Relaxed structures: BaCa2Zn2

In BaCa2Zn2, every Ca atom was replaced by Mg, Sc or La. Each began in the structure of BaCa2Zn2, and the atoms and the lattice relaxed within its symmetry.

BaCa2Zn2 (Cmmm), relaxed in r2SCAN (our DFT code):
{"group": "Cmmm", "cell": {"a": 4.484, "b": 16.74, "c": 4.471}, "sites": [["Ba", "2a", 0, 0, 0], ["Ca", "4j", 0, 0.3392, 0.5], ["Zn", "4i", 0, 0.2112, 0]]}

BaCa2Zn2 (Cmmm), relaxed in r2SCAN+SOC (our DFT code):
{"group": "Cmmm", "cell": {"a": 4.483, "b": 16.746, "c": 4.466}, "sites": [["Ba", "2a", 0, 0, 0], ["Ca", "4j", 0, 0.3393, 0.5], ["Zn", "4i", 0, 0.2112, 0]]}

BaCa2Zn2 (Cmmm), relaxed in HSE12s (our DFT code):
{"group": "Cmmm", "cell": {"a": 4.539, "b": 17.037, "c": 4.569}, "sites": [["Ba", "2a", 0, 0, 0], ["Ca", "4j", 0, 0.3406, 0.5], ["Zn", "4i", 0, 0.2103, 0]]}

BaMg2Zn2 (Cmmm), unstable to distortion according to a learned potential, relaxed in PBEsol (our DFT code):
{"group": "Cmmm", "cell": {"a": 4.068, "b": 16.483, "c": 3.756}, "sites": [["Ba", "2a", 0, 0, 0], ["Mg", "4j", 0, 0.3392, 0.5], ["Zn", "4i", 0, 0.2033, 0]]}

BaMg2Zn2 (Cmmm), unstable to distortion according to a learned potential, relaxed in r2SCAN+SOC (our DFT code):
{"group": "Cmmm", "cell": {"a": 4.078, "b": 16.831, "c": 3.782}, "sites": [["Ba", "2a", 0, 0, 0], ["Mg", "4j", 0, 0.336, 0.5], ["Zn", "4i", 0, 0.2039, 0]]}

BaMg2Zn2 (Cmmm), unstable to distortion according to a learned potential, relaxed in HSE06 (our DFT code):
{"group": "Cmmm", "cell": {"a": 4.196, "b": 17.286, "c": 3.624}, "sites": [["Ba", "2a", 0, 0, 0], ["Mg", "4j", 0, 0.3422, 0.5], ["Zn", "4i", 0, 0.2034, 0]]}

BaMg2Zn2 (Cmmm), unstable to distortion according to a learned potential, relaxed in HSE12s (our DFT code):
{"group": "Cmmm", "cell": {"a": 4.217, "b": 17.332, "c": 3.631}, "sites": [["Ba", "2a", 0, 0, 0], ["Mg", "4j", 0, 0.3425, 0.5], ["Zn", "4i", 0, 0.2033, 0]]}

BaSc2Zn2 (Cmmm), relaxed in PBEsol (our DFT code):
{"group": "Cmmm", "cell": {"a": 4.176, "b": 16.893, "c": 3.637}, "sites": [["Ba", "2a", 0, 0, 0], ["Sc", "4j", 0, 0.3312, 0.5], ["Zn", "4i", 0, 0.2021, 0]]}

BaSc2Zn2 (Cmmm), relaxed in r2SCAN+SOC (our DFT code):
{"group": "Cmmm", "cell": {"a": 4.193, "b": 17.553, "c": 3.671}, "sites": [["Ba", "2a", 0, 0, 0], ["Sc", "4j", 0, 0.3284, 0.5], ["Zn", "4i", 0, 0.202, 0]]}

BaSc2Zn2 (Cmmm), relaxed in HSE06 (our DFT code):
{"group": "Cmmm", "cell": {"a": 4.308, "b": 17.577, "c": 3.648}, "sites": [["Ba", "2a", 0, 0, 0], ["Sc", "4j", 0, 0.3281, 0.5], ["Zn", "4i", 0, 0.2006, 0]]}

BaSc2Zn2 (Cmmm), relaxed in HSE12s (our DFT code):
{"group": "Cmmm", "cell": {"a": 4.328, "b": 17.655, "c": 3.641}, "sites": [["Ba", "2a", 0, 0, 0], ["Sc", "4j", 0, 0.3294, 0.5], ["Zn", "4i", 0, 0.2007, 0]]}

BaLa2Zn2 (Cmmm), relaxed in PBEsol (our DFT code):
{"group": "Cmmm", "cell": {"a": 4.475, "b": 18.156, "c": 3.752}, "sites": [["Ba", "2a", 0, 0, 0], ["La", "4j", 0, 0.3501, 0.5], ["Zn", "4i", 0, 0.2108, 0]]}

BaLa2Zn2 (Cmmm), relaxed in r2SCAN+SOC (our DFT code):
{"group": "Cmmm", "cell": {"a": 4.576, "b": 18.567, "c": 3.935}, "sites": [["Ba", "2a", 0, 0, 0], ["La", "4j", 0, 0.3435, 0.5], ["Zn", "4i", 0, 0.2087, 0]]}

BaLa2Zn2 (Cmmm), relaxed in MS0 (VASP):
{"group": "Cmmm", "cell": {"a": 4.572, "b": 18.517, "c": 3.899}, "sites": [["Ba", "2a", 0, 0, 0], ["La", "4j", 0, 0.3432, 0.5], ["Zn", "4i", 0, 0.2085, 0]]}

BaLa2Zn2 (Cmmm), relaxed in HSE06 (our DFT code):
{"group": "Cmmm", "cell": {"a": 4.611, "b": 18.915, "c": 3.953}, "sites": [["Ba", "2a", 0, 0, 0], ["La", "4j", 0, 0.3432, 0.5], ["Zn", "4i", 0, 0.209, 0]]}

BaLa2Zn2 (Cmmm), relaxed in HSE12s (our DFT code):
{"group": "Cmmm", "cell": {"a": 4.635, "b": 18.923, "c": 3.959}, "sites": [["Ba", "2a", 0, 0, 0], ["La", "4j", 0, 0.3444, 0.5], ["Zn", "4i", 0, 0.2091, 0]]}

BaLa2Zn2 (Cmmm), held on the lattice of BaCa2Zn2, relaxed in r2SCAN (our DFT code):
{"group": "Cmmm", "cell": {"a": 4.484, "b": 16.739, "c": 4.471}, "sites": [["Ba", "2a", 0, 0, 0], ["La", "4j", 0, 0.3372, 0.5], ["Zn", "4i", 0, 0.2081, 0]]}

BaLa2Zn2 (Cmmm), held on the lattice of BaCa2Zn2, relaxed in PBEsol (our DFT code):
{"group": "Cmmm", "cell": {"a": 4.448, "b": 16.636, "c": 4.294}, "sites": [["Ba", "2a", 0, 0, 0], ["La", "4j", 0, 0.342, 0.5], ["Zn", "4i", 0, 0.2072, 0]]}

BaLa2Zn2 (Cmmm), held on the lattice of BaCa2Zn2, relaxed in r2SCAN+SOC (our DFT code):
{"group": "Cmmm", "cell": {"a": 4.483, "b": 16.744, "c": 4.467}, "sites": [["Ba", "2a", 0, 0, 0], ["La", "4j", 0, 0.3373, 0.5], ["Zn", "4i", 0, 0.208, 0]]}

BaLa2Zn2 (Cmmm), held on the lattice of BaCa2Zn2, relaxed in HSE06 (our DFT code):
{"group": "Cmmm", "cell": {"a": 4.518, "b": 16.939, "c": 4.558}, "sites": [["Ba", "2a", 0, 0, 0], ["La", "4j", 0, 0.3342, 0.5], ["Zn", "4i", 0, 0.2075, 0]]}

BaLa2Zn2 (Cmmm), held on the lattice of BaCa2Zn2, relaxed in HSE12s (our DFT code):
{"group": "Cmmm", "cell": {"a": 4.539, "b": 17.036, "c": 4.569}, "sites": [["Ba", "2a", 0, 0, 0], ["La", "4j", 0, 0.3353, 0.5], ["Zn", "4i", 0, 0.2073, 0]]}
